Relaxed structures: PrPt5

In PrPt5, a fraction x of the Pr atoms was replaced by La. Every composition used one cell of 12 atoms with 2 of these sites, and the atoms and the lattice relaxed.

PrPt5 (Cmmm), spin-polarized, relaxed in PBEsol (VASP):
{"group": "Cmmm", "cell": {"a": 5.331, "b": 9.234, "c": 4.375}, "sites": [["Pr", "2a", 0, 0, 0], ["Pt", "2c", 0, 0.5, 0.5], ["Pt", "4f", 0.25, 0.25, 0.5], ["Pt", "4i", 0, 0.3332, 0]]}

LaPrPt10 (Immm), spin-polarized, relaxed in r2SCAN (VASP):
{"group": "Immm", "cell": {"a": 5.402, "b": 8.812, "c": 9.372}, "sites": [["La", "2a", 0, 0, 0], ["Pr", "2d", 0, 0.5, 0], ["Pt", "4h", 0, 0.2506, 0.5], ["Pt", "4i", 0, 0, 0.3349], ["Pt", "4j", 0, 0.5, 0.3323], ["Pt", "8k", 0.25, 0.25, 0.25]]}

LaPt5 (Cmmm), relaxed in r2SCAN (VASP):
{"group": "Cmmm", "cell": {"a": 5.426, "b": 9.388, "c": 4.404}, "sites": [["La", "2a", 0, 0, 0], ["Pt", "2c", 0, 0.5, 0.5], ["Pt", "4f", 0.25, 0.25, 0.5], ["Pt", "4i", 0, 0.3333, 0]]}
